Computed properties of BaCaF4 (Cmcm)

BaCaF4 was derived from BaMgF4 (Cmcm) by replacing Mg by Ca.

How was it computed?
r2SCAN: meta-GGA DFT (our DFT code), gave the structure
HSE06: hybrid DFT (our DFT code), at the r2SCAN geometry
PBEsol: plane-wave DFT (our DFT code), relaxed for itself
PET-MAD-S 1.6: machine-learned potential, relaxed for itself

Computing times, on virtual CPUs of a shared AMD EPYC server
Method | k-points | One run
r2SCAN (our DFT code) | 7×7×5 | 90 s on 1 CPU
PBEsol (our DFT code) | 7×7×5 | 66 s on 1 CPU
MS-B86bl (VASP) | 7×7×5 | not given
r2SCAN+D3(BJ) (our DFT code) | 7×7×5 | 57 s on 1 CPU
HSE06 (our DFT code) | 4×4×3 | 44 s on 2 CPUs
RS-DDH (our DFT code) | 4×4×3 | 67 s on 2 CPUs
HSE06+BSE (VASP) | 5×5×4 | not given
PET-MAD-S 1.6 | n/a | under 1 s on 1 CPU
One run is the wall time to compute the 12-atom cell from scratch, at fixed geometry with those k-points, plus any analysis of its bands, orbitals and charges, which differs between methods. One run of RS-DDH (our DFT code) leaves out the run for its permittivity. The time of a method with +BSE in its name includes its semilocal bands and screening, but not the run whose gap it borrows.

A machine-learned potential finds that this structure, once disturbed, distorts and gains at least 53 meV per atom.

Where are the atoms?
Orthorhombic, Cmcm (No. 63), with a = 4.410 Å, b = 16.848 Å, c = 6.025 Å
F 4a (0, 0, 0), 4c (0, 0.3807, 1/4), 8f (0, 0.1912, 0.008)
Ca 4c (0, 0.0914, 3/4)
Ba 4c (0, 0.6804, 1/4)

Ba has 8 F at 2.65 to 3.18 Å; Ca has 6 F at 2.15 to 2.29 Å.

What does the calculation predict?
Property | r2SCAN | HSE06 | PBEsol | PET-MAD-S 1.6
Band gap (eV) | 6.73 | 7.99 | 6.00 | n/a
Formation energy (eV/atom) | −4.098 | n/a | −3.823 | −4.127
Volume per atom (Å³) | 18.65 | n/a | 18.50 | 18.60
Bulk modulus (GPa) | n/a | n/a | n/a | 46
Harmonic-mean electron mass (m_e) | 0.666 | n/a | 0.626 | n/a
Mean electronic permittivity | 2.12 | n/a | 2.23 | n/a
Highest TO phonon at Γ (cm⁻¹) | 523 | n/a | 517 | 521

In r2SCAN the gap is direct; the valence edge is mainly F p. The hybrid RS-DDH in our DFT code disagrees on the band gap, giving 10.77 eV. Excitons were added by the Bethe-Salpeter equation (HSE06+BSE, in VASP), on PBEsol bands moved rigidly to the gap of HSE06. In tests, such excitons' binding energies lay up to 35% above those of published calculations. The ions are held still. In a polar crystal their screening weakens the real binding, at times severalfold if it is well under 1 eV. The equation's k-mesh and limited bands can put its refractive index 5% off, or 10% near the absorption edge. HSE06's gap is often 1 to 3 eV too narrow in a wide-gap crystal, and about 1 eV in a thin film, which puts the excitons too low by as much, and an index up to 15% too high. In HSE06+BSE, the lowest direct exciton's binding energy is 1.65 eV, the lowest bright exciton's energy is 6.33 eV and the mean refractive index at 589 nm is 1.50. The binding energy counts from the smallest direct gap, and that exciton is bright.

What is known of its stability?
At 0 K, r2SCAN finds it unstable, with imaginary vibration at the zone centre (down to 97i cm⁻¹).